Relaxed structures: Cs4FeO3

In Cs4FeO3, one Fe atom in 4 was replaced by Al, Ga or Au. All runs used one cell of 32 atoms, in which the atoms and the lattice relaxed.

Cs4FeO3 (P-1), spin-polarized, relaxed in HSE06:
{"group": "P-1", "cell": {"a": 7.094, "b": 7.14, "c": 10.07, "alpha": 80.3, "beta": 71.68, "gamma": 63.87}, "sites": [["Cs", "2i", 0.0258, 0.2458, 0.4001], ["Cs", "2i", 0.2065, 0.208, 0.0102], ["Cs", "2i", 0.2726, 0.6469, 0.1498], ["Cs", "2i", 0.4311, 0.2134, 0.6227], ["Fe", "2i", 0.312, 0.7984, 0.7645], ["O", "2i", 0.1298, 0.0202, 0.6695], ["O", "2i", 0.2665, 0.5551, 0.8231], ["O", "2i", 0.4533, 0.176, 0.2039]]}

Al substituting for Fe in Cs4FeO3 (P-1), 1 in 4, spin-polarized, relaxed in HSE06:
32
Lattice="-3.9518 6.465 0.0451 3.8915 -0.3174 -9.6855 -10.2204 -6.523 -0.0569" pbc="T T T"
Cs -1.056 1.046 -9.649
Cs -8.071 1.022 -9.516
Cs -8.983 -2.58 -8.271
Cs -1.871 -2.604 -8.242
O -3.102 2.504 -8.076
O -6.225 -3.858 -7.998
O 1.288 0.894 -7.928
O -5.885 0.896 -7.654
Fe -7.141 -5.407 -7.475
Fe -4.025 1.007 -7.431
O -3.162 -0.403 -6.512
O -10.214 -0.274 -6.43
Cs -2.51 4.851 -6.211
Cs -5.773 -1.595 -6.061
Cs -0.961 1.281 -5.923
Cs -8.072 1.414 -5.773
Cs -2.201 -1.781 -3.987
Cs -9.418 -1.602 -3.83
Cs -7.861 -5.173 -3.668
Cs -4.537 1.158 -3.694
O 0.023 -0.266 -3.082
O -7.143 0.042 -3.138
Fe -6.276 -1.424 -2.33
O -4.403 -1.331 -2.15
Al -3.029 4.974 -2.2
O -7.209 -2.952 -1.778
O -11.664 -1.127 -1.692
Cs -8.436 2.189 -1.475
O -3.88 3.708 -1.381
Cs -1.255 2.162 -1.293
Cs -2.23 -1.383 -0.223
Cs -9.21 -1.397 -0.085

Al substituting for Fe in Cs4FeO3 (P-1), 1 in 4, spin-polarized, relaxed in PBEsol:
32
Lattice="-3.9464 6.3651 0.088 3.8869 -0.3763 -9.4931 -10.0846 -6.3481 -0.0506" pbc="T T T"
Cs -5.199 -1.672 -9.48
Cs -7.993 0.964 -9.309
Cs -1.795 -2.546 -8.073
Cs -8.855 -2.606 -8.013
O -6.141 -3.831 -7.839
O 1.345 0.701 -7.814
O -3.039 2.432 -7.833
O -5.789 0.885 -7.534
Fe -6.989 -5.394 -7.362
Fe -3.97 0.968 -7.239
O -9.999 -0.334 -6.376
O -3.214 -0.457 -6.333
Cs -5.796 -1.542 -5.879
Cs -2.397 4.614 -5.932
Cs -0.849 1.037 -5.828
Cs -7.968 1.468 -5.69
Cs -2.3 -1.795 -3.818
Cs -7.75 -4.862 -3.636
Cs -9.312 -1.34 -3.639
Cs -4.426 1.217 -3.615
O 0.015 -0.229 -3.157
O -6.963 0.15 -3.02
Fe -6.183 -1.311 -2.205
Al -3.079 4.948 -2.143
O -4.364 -1.213 -1.916
O -7.119 -2.794 -1.67
O -11.548 -1.075 -1.669
O -3.905 3.542 -1.567
Cs -8.376 2.207 -1.327
Cs -1.253 2.15 -1.255
Cs -2.149 -1.344 -0.118
Cs -4.943 1.31 0.001

Al substituting for Fe in Cs4FeO3 (P-1), 1 in 4, spin-polarized, relaxed in r2SCAN:
32
Lattice="-3.9207 6.4154 -0.0274 3.8117 -0.2374 -9.551 -10.162 -6.4859 -0.0642" pbc="T T T"
Cs -8.091 1.063 -9.486
Cs -1.101 1.075 -9.532
Cs -8.989 -2.477 -8.248
Cs -1.958 -2.474 -8.17
O -3.147 2.588 -8.004
O -6.231 -3.785 -7.914
O 1.239 0.989 -7.823
O -5.879 0.954 -7.654
Fe -7.152 -5.301 -7.363
Fe -4.049 1.103 -7.352
O -3.183 -0.271 -6.408
O -10.215 -0.21 -6.383
Cs -2.635 4.905 -6.157
Cs -5.815 -1.507 -5.997
Cs -0.987 1.427 -5.795
Cs -8.055 1.489 -5.737
Cs -2.244 -1.76 -3.957
Cs -9.342 -1.726 -3.881
Cs -4.488 1.227 -3.651
Cs -7.701 -5.204 -3.649
O -7.128 -0.008 -3.194
O 0.028 -0.267 -3.098
Fe -6.243 -1.414 -2.329
Al -3.003 4.87 -2.325
O -4.404 -1.268 -2.048
O -7.15 -2.932 -1.762
O -11.609 -1.191 -1.721
Cs -8.347 2.165 -1.482
O -3.903 3.622 -1.506
Cs -1.214 2.114 -1.324
Cs -2.174 -1.358 -0.199
Cs -9.165 -1.365 -0.136

Ga substituting for Fe in Cs4FeO3 (P-1), 1 in 4, spin-polarized, relaxed in HSE06:
32
Lattice="-3.94 6.4413 -0.0082 3.8552 -0.2517 -9.6134 -10.2061 -6.51 -0.0473" pbc="T T T"
Cs -8.094 1.054 -9.505
Cs -1.077 1.066 -9.511
Cs -8.994 -2.491 -8.278
Cs -1.912 -2.54 -8.206
O -3.14 2.602 -8.042
O -6.241 -3.792 -7.945
O 1.215 1.03 -7.746
O -5.886 0.943 -7.633
Fe -7.17 -5.311 -7.377
Fe -4.034 1.092 -7.388
O -3.123 -0.288 -6.473
O -10.249 -0.229 -6.402
Cs -2.601 4.941 -6.238
Cs -5.749 -1.534 -6.026
Cs -8.075 1.432 -5.751
Cs -1.005 1.46 -5.789
Cs -2.216 -1.729 -4.015
Cs -9.385 -1.703 -3.874
Cs -7.791 -5.236 -3.634
Cs -4.549 1.217 -3.617
O -7.164 -0.026 -3.202
O -0.065 -0.155 -3.034
Ga -3.011 4.862 -2.385
Fe -6.263 -1.447 -2.349
O -4.397 -1.319 -2.146
O -7.175 -2.978 -1.775
O -11.589 -1.175 -1.697
Cs -8.384 2.17 -1.512
O -3.94 3.568 -1.454
Cs -1.234 2.16 -1.315
Cs -2.172 -1.376 -0.271
Cs -9.185 -1.393 -0.116

Ga substituting for Fe in Cs4FeO3 (P-1), 1 in 4, spin-polarized, relaxed in PBEsol:
32
Lattice="-3.8825 6.3424 -0.0136 3.7679 -0.2582 -9.4 -9.991 -6.3697 -0.0607" pbc="T T T"
Cs -7.985 1.028 -9.346
Cs -1.1 1.008 -9.32
Cs -8.826 -2.431 -8.119
Cs -1.905 -2.474 -8.045
O -3.11 2.583 -7.861
O -6.115 -3.726 -7.781
O 1.186 1.002 -7.597
O -5.784 0.937 -7.528
Fe -7.024 -5.22 -7.235
Fe -3.979 1.099 -7.225
O -3.096 -0.261 -6.329
O -10.06 -0.22 -6.301
Cs -2.625 4.86 -6.074
Cs -5.687 -1.489 -5.887
Cs -7.93 1.457 -5.659
Cs -0.987 1.461 -5.643
Cs -2.209 -1.72 -3.908
Cs -9.192 -1.697 -3.787
Cs -7.562 -5.124 -3.602
Cs -4.442 1.234 -3.549
O -7.022 -0.007 -3.129
O -0.074 -0.117 -3.019
Ga -2.965 4.773 -2.39
Fe -6.137 -1.396 -2.288
O -4.322 -1.25 -2.019
O -7.022 -2.904 -1.737
O -11.322 -1.138 -1.685
Cs -8.213 2.165 -1.447
O -3.91 3.484 -1.447
Cs -1.207 2.124 -1.289
Cs -2.084 -1.308 -0.226
Cs -8.979 -1.301 -0.111

Ga substituting for Fe in Cs4FeO3 (P-1), 1 in 4, spin-polarized, relaxed in r2SCAN:
32
Lattice="-3.9207 6.4225 -0.0434 3.7985 -0.2214 -9.5166 -10.1361 -6.4785 -0.0592" pbc="T T T"
Cs -8.095 1.067 -9.468
Cs -1.113 1.069 -9.447
Cs -1.964 -2.475 -8.159
Cs -8.983 -2.436 -8.241
O -3.158 2.638 -7.993
O -6.223 -3.761 -7.89
O 1.192 1.053 -7.699
O -5.868 0.975 -7.625
Fe -7.148 -5.26 -7.311
Fe -4.041 1.146 -7.327
O -10.216 -0.188 -6.376
O -3.138 -0.219 -6.407
Cs -2.675 4.958 -6.185
Cs -5.779 -1.489 -5.978
Cs -8.045 1.494 -5.716
Cs -1.006 1.517 -5.71
Cs -2.23 -1.748 -3.985
Cs -9.329 -1.74 -3.883
Cs -7.684 -5.218 -3.618
Cs -4.488 1.238 -3.608
O -7.121 -0.044 -3.214
O -0.07 -0.153 -3.036
Ga -2.994 4.821 -2.447
Fe -6.225 -1.438 -2.337
O -4.385 -1.287 -2.076
O -7.124 -2.949 -1.743
O -11.512 -1.186 -1.726
Cs -8.306 2.167 -1.502
O -3.941 3.541 -1.5
Cs -1.21 2.152 -1.316
Cs -2.127 -1.335 -0.25
Cs -9.126 -1.349 -0.138

Au substituting for Fe in Cs4FeO3 (P-1), 1 in 4, spin-polarized, relaxed in HSE06:
32
Lattice="-4.1723 6.4066 -0.0907 4.1373 -0.0858 -9.7085 -10.5878 -6.3394 0.2017" pbc="T T T"
Cs -5.215 -1.518 -9.54
Cs -1.08 1.208 -9.547
Cs -1.8 -2.4 -8.171
Cs -9.414 -2.366 -8.015
O -3.269 2.751 -7.964
O -6.634 -3.671 -7.857
O 1.223 0.874 -7.773
O -6.093 1.199 -7.528
Fe -7.53 -5.198 -7.253
Fe -4.212 1.266 -7.342
O -3.365 -0.185 -6.49
O -10.776 -0.076 -6.311
Cs -8.671 1.71 -6.056
Cs -6.11 -1.21 -5.978
Cs -2.748 4.961 -6.004
Cs -0.991 1.497 -5.86
Cs -2.628 -1.523 -4.159
Cs -9.622 -1.428 -3.801
Cs -4.663 1.576 -3.591
Cs -8.041 -4.994 -3.507
O -0.208 0.156 -3.522
O -6.958 -0.065 -3.245
Au -4.01 5 -2.396
Fe -6.304 -1.311 -2.226
O -4.61 -0.992 -2.075
O -10.587 0.002 -1.874
Cs -8.729 1.934 -1.568
O -7.096 -2.648 -1.421
Cs -1.281 2.145 -1.295
O -3.885 3.373 -1.231
Cs -6.59 4.955 -0.052
Cs -12.242 1.087 0

Au substituting for Fe in Cs4FeO3 (P-1), 1 in 4, spin-polarized, relaxed in PBEsol:
32
Lattice="-4.0826 6.3175 -0.0851 4.0164 -0.111 -9.5135 -10.2989 -6.2118 0.1711" pbc="T T T"
Cs -2.383 4.805 -9.553
Cs -5.092 -1.442 -9.347
Cs -1.1 1.152 -9.345
Cs -1.788 -2.385 -8.05
Cs -9.152 -2.318 -7.857
O -3.224 2.707 -7.785
O -6.388 -3.64 -7.706
O 1.209 0.874 -7.613
O -5.955 1.124 -7.443
Fe -4.127 1.229 -7.213
Fe -7.289 -5.121 -7.141
O -3.262 -0.203 -6.438
O -10.501 -0.097 -6.239
Cs -5.943 -1.271 -5.857
Cs -8.378 1.639 -5.872
Cs -2.755 4.905 -5.855
Cs -0.985 1.536 -5.749
Cs -2.561 -1.502 -4.073
Cs -9.399 -1.454 -3.718
Cs -7.799 -4.857 -3.505
O -0.218 0.201 -3.467
Cs -4.531 1.586 -3.518
O -6.819 -0.041 -3.204
Au -3.911 4.966 -2.334
Fe -6.15 -1.288 -2.202
O -4.472 -0.905 -2.009
O -10.336 0.043 -1.859
O -7.004 -2.62 -1.489
Cs -8.498 1.928 -1.536
Cs -1.234 2.127 -1.271
O -3.81 3.341 -1.173
Cs -12.052 1.102 -0.021

Au substituting for Fe in Cs4FeO3 (P-1), 1 in 4, spin-polarized, relaxed in r2SCAN:
32
Lattice="-4.1258 6.3825 -0.1216 4.0365 -0.0733 -9.6355 -10.4392 -6.2971 0.1614" pbc="T T T"
Cs -5.214 -1.433 -9.497
Cs -1.132 1.205 -9.501
Cs -1.846 -2.367 -8.158
Cs -9.302 -2.313 -8.008
O -3.276 2.753 -7.944
O -6.493 -3.661 -7.844
O 1.207 0.918 -7.739
O -6.06 1.174 -7.534
Fe -7.407 -5.156 -7.25
Fe -4.204 1.281 -7.317
O -3.328 -0.153 -6.491
O -10.653 -0.078 -6.35
Cs -6.044 -1.27 -5.956
Cs -2.805 4.982 -5.982
Cs -8.508 1.662 -5.937
Cs -1.007 1.585 -5.838
Cs -2.588 -1.547 -4.163
Cs -9.56 -1.47 -3.823
Cs -4.559 1.573 -3.595
Cs -7.924 -4.925 -3.527
O -0.241 0.198 -3.519
O -6.902 -0.045 -3.269
Au -3.959 5.019 -2.417
Fe -6.259 -1.309 -2.258
O -4.567 -1 -2.065
O -10.488 0.008 -1.921
Cs -8.621 1.95 -1.587
O -7.06 -2.649 -1.478
Cs -1.241 2.172 -1.32
O -3.856 3.389 -1.246
Cs -2.357 -1.421 0.024
Cs -12.2 1.123 -0.023
